Relaxed structures: ScAl2Ga2N5

Biaxial strain was applied to ScAl2Ga2N5 in the (001) plane. Positive strain is tensile. Indices refer to the conventional cell of the ordered crystal (I-4m2). The atoms and the rest of the lattice relaxed, so that the only stress is the imposed one.

ScAl2Ga2N5 (I-4m2), relaxed in PBEsol (VASP):
{"group": "I-4m2", "cell": {"a": 3.192, "c": 22.658}, "sites": [["Al", "4e", 0, 0, 0.1045], ["Ga", "4e", 0, 0, 0.2995], ["N", "2c", 0, 0.5, 0.25], ["N", "4f", 0, 0.5, 0.0577], ["N", "4f", 0, 0.5, 0.6507], ["Sc", "2b", 0, 0, 0.5]]}

ScAl2Ga2N5 (I-4m2), relaxed in r2SCAN (VASP):
{"group": "I-4m2", "cell": {"a": 3.196, "c": 22.694}, "sites": [["Al", "4e", 0, 0, 0.1047], ["Ga", "4e", 0, 0, 0.2995], ["N", "2c", 0, 0.5, 0.25], ["N", "4f", 0, 0.5, 0.0583], ["N", "4f", 0, 0.5, 0.6505], ["Sc", "2b", 0, 0, 0.5]]}

ScAl2Ga2N5 (I-4m2), -1% biaxial strain in the (001) plane, relaxed in HSE06 (VASP):
{"group": "I-4m2", "cell": {"a": 3.16, "c": 22.912}, "sites": [["Al", "4e", 0, 0, 0.1047], ["Ga", "4e", 0, 0, 0.2995], ["N", "2c", 0, 0.5, 0.25], ["N", "4f", 0, 0.5, 0.0579], ["N", "4f", 0, 0.5, 0.6507], ["Sc", "2b", 0, 0, 0.5]]}

ScAl2Ga2N5 (I-4m2), -1% biaxial strain in the (001) plane, relaxed in PBEsol (VASP):
{"group": "I-4m2", "cell": {"a": 3.16, "c": 22.913}, "sites": [["Al", "4e", 0, 0, 0.1045], ["Ga", "4e", 0, 0, 0.2994], ["N", "2c", 0, 0.5, 0.25], ["N", "4f", 0, 0.5, 0.0576], ["N", "4f", 0, 0.5, 0.6508], ["Sc", "2b", 0, 0, 0.5]]}

ScAl2Ga2N5 (I-4m2), -1% biaxial strain in the (001) plane, relaxed in r2SCAN (VASP):
{"group": "I-4m2", "cell": {"a": 3.163, "c": 22.953}, "sites": [["Al", "4e", 0, 0, 0.1047], ["Ga", "4e", 0, 0, 0.2995], ["N", "2c", 0, 0.5, 0.25], ["N", "4f", 0, 0.5, 0.0582], ["N", "4f", 0, 0.5, 0.6505], ["Sc", "2b", 0, 0, 0.5]]}

ScAl2Ga2N5 (I-4m2), -0.5% biaxial strain in the (001) plane, relaxed in HSE06 (VASP):
{"group": "I-4m2", "cell": {"a": 3.176, "c": 22.789}, "sites": [["Al", "4e", 0, 0, 0.1047], ["Ga", "4e", 0, 0, 0.2995], ["N", "2c", 0, 0.5, 0.25], ["N", "4f", 0, 0.5, 0.058], ["N", "4f", 0, 0.5, 0.6507], ["Sc", "2b", 0, 0, 0.5]]}

ScAl2Ga2N5 (I-4m2), -0.5% biaxial strain in the (001) plane, relaxed in PBEsol (VASP):
{"group": "I-4m2", "cell": {"a": 3.176, "c": 22.786}, "sites": [["Al", "4e", 0, 0, 0.1045], ["Ga", "4e", 0, 0, 0.2995], ["N", "2c", 0, 0.5, 0.25], ["N", "4f", 0, 0.5, 0.0577], ["N", "4f", 0, 0.5, 0.6507], ["Sc", "2b", 0, 0, 0.5]]}

ScAl2Ga2N5 (I-4m2), -0.5% biaxial strain in the (001) plane, relaxed in r2SCAN (VASP):
{"group": "I-4m2", "cell": {"a": 3.179, "c": 22.829}, "sites": [["Al", "4e", 0, 0, 0.1047], ["Ga", "4e", 0, 0, 0.2995], ["N", "2c", 0, 0.5, 0.25], ["N", "4f", 0, 0.5, 0.0582], ["N", "4f", 0, 0.5, 0.6505], ["Sc", "2b", 0, 0, 0.5]]}

ScAl2Ga2N5 (I-4m2), +0.5% biaxial strain in the (001) plane, relaxed in HSE06 (VASP):
{"group": "I-4m2", "cell": {"a": 3.208, "c": 22.536}, "sites": [["Al", "4e", 0, 0, 0.1048], ["Ga", "4e", 0, 0, 0.2995], ["N", "2c", 0, 0.5, 0.25], ["N", "4f", 0, 0.5, 0.0581], ["N", "4f", 0, 0.5, 0.6507], ["Sc", "2b", 0, 0, 0.5]]}

ScAl2Ga2N5 (I-4m2), +0.5% biaxial strain in the (001) plane, relaxed in PBEsol (VASP):
{"group": "I-4m2", "cell": {"a": 3.208, "c": 22.525}, "sites": [["Al", "4e", 0, 0, 0.1045], ["Ga", "4e", 0, 0, 0.2995], ["N", "2c", 0, 0.5, 0.25], ["N", "4f", 0, 0.5, 0.0578], ["N", "4f", 0, 0.5, 0.6507], ["Sc", "2b", 0, 0, 0.5]]}

ScAl2Ga2N5 (I-4m2), +0.5% biaxial strain in the (001) plane, relaxed in r2SCAN (VASP):
{"group": "I-4m2", "cell": {"a": 3.211, "c": 22.572}, "sites": [["Al", "4e", 0, 0, 0.1047], ["Ga", "4e", 0, 0, 0.2995], ["N", "2c", 0, 0.5, 0.25], ["N", "4f", 0, 0.5, 0.0583], ["N", "4f", 0, 0.5, 0.6505], ["Sc", "2b", 0, 0, 0.5]]}

ScAl2Ga2N5 (I-4m2), +1% biaxial strain in the (001) plane, relaxed in HSE06 (VASP):
{"group": "I-4m2", "cell": {"a": 3.224, "c": 22.405}, "sites": [["Al", "4e", 0, 0, 0.1048], ["Ga", "4e", 0, 0, 0.2995], ["N", "2c", 0, 0.5, 0.25], ["N", "4f", 0, 0.5, 0.0581], ["N", "4f", 0, 0.5, 0.6507], ["Sc", "2b", 0, 0, 0.5]]}

ScAl2Ga2N5 (I-4m2), +1% biaxial strain in the (001) plane, relaxed in PBEsol (VASP):
{"group": "I-4m2", "cell": {"a": 3.224, "c": 22.39}, "sites": [["Al", "4e", 0, 0, 0.1045], ["Ga", "4e", 0, 0, 0.2995], ["N", "2c", 0, 0.5, 0.25], ["N", "4f", 0, 0.5, 0.0578], ["N", "4f", 0, 0.5, 0.6506], ["Sc", "2b", 0, 0, 0.5]]}

ScAl2Ga2N5 (I-4m2), +1% biaxial strain in the (001) plane, relaxed in r2SCAN (VASP):
{"group": "I-4m2", "cell": {"a": 3.227, "c": 22.44}, "sites": [["Al", "4e", 0, 0, 0.1047], ["Ga", "4e", 0, 0, 0.2996], ["N", "2c", 0, 0.5, 0.25], ["N", "4f", 0, 0.5, 0.0584], ["N", "4f", 0, 0.5, 0.6504], ["Sc", "2b", 0, 0, 0.5]]}

ScAl2Ga2N5 (I-4m2), +1% biaxial strain in the (001) plane, other dimensions held, relaxed in HSE06 (VASP):
{"group": "I-4m2", "cell": {"a": 3.224, "c": 22.665}, "sites": [["Al", "4e", 0, 0, 0.1048], ["Ga", "4e", 0, 0, 0.2995], ["N", "2c", 0, 0.5, 0.25], ["N", "4f", 0, 0.5, 0.058], ["N", "4f", 0, 0.5, 0.6507], ["Sc", "2b", 0, 0, 0.5]]}

ScAl2Ga2N5 (I-4m2), +1% biaxial strain in the (001) plane, other dimensions held, relaxed in PBEsol (VASP):
{"group": "I-4m2", "cell": {"a": 3.224, "c": 22.657}, "sites": [["Al", "4e", 0, 0, 0.1045], ["Ga", "4e", 0, 0, 0.2995], ["N", "2c", 0, 0.5, 0.25], ["N", "4f", 0, 0.5, 0.0577], ["N", "4f", 0, 0.5, 0.6507], ["Sc", "2b", 0, 0, 0.5]]}

ScAl2Ga2N5 (I-4m2), +1% biaxial strain in the (001) plane, other dimensions held, relaxed in r2SCAN (VASP):
{"group": "I-4m2", "cell": {"a": 3.227, "c": 22.703}, "sites": [["Al", "4e", 0, 0, 0.1047], ["Ga", "4e", 0, 0, 0.2995], ["N", "2c", 0, 0.5, 0.25], ["N", "4f", 0, 0.5, 0.0583], ["N", "4f", 0, 0.5, 0.6505], ["Sc", "2b", 0, 0, 0.5]]}
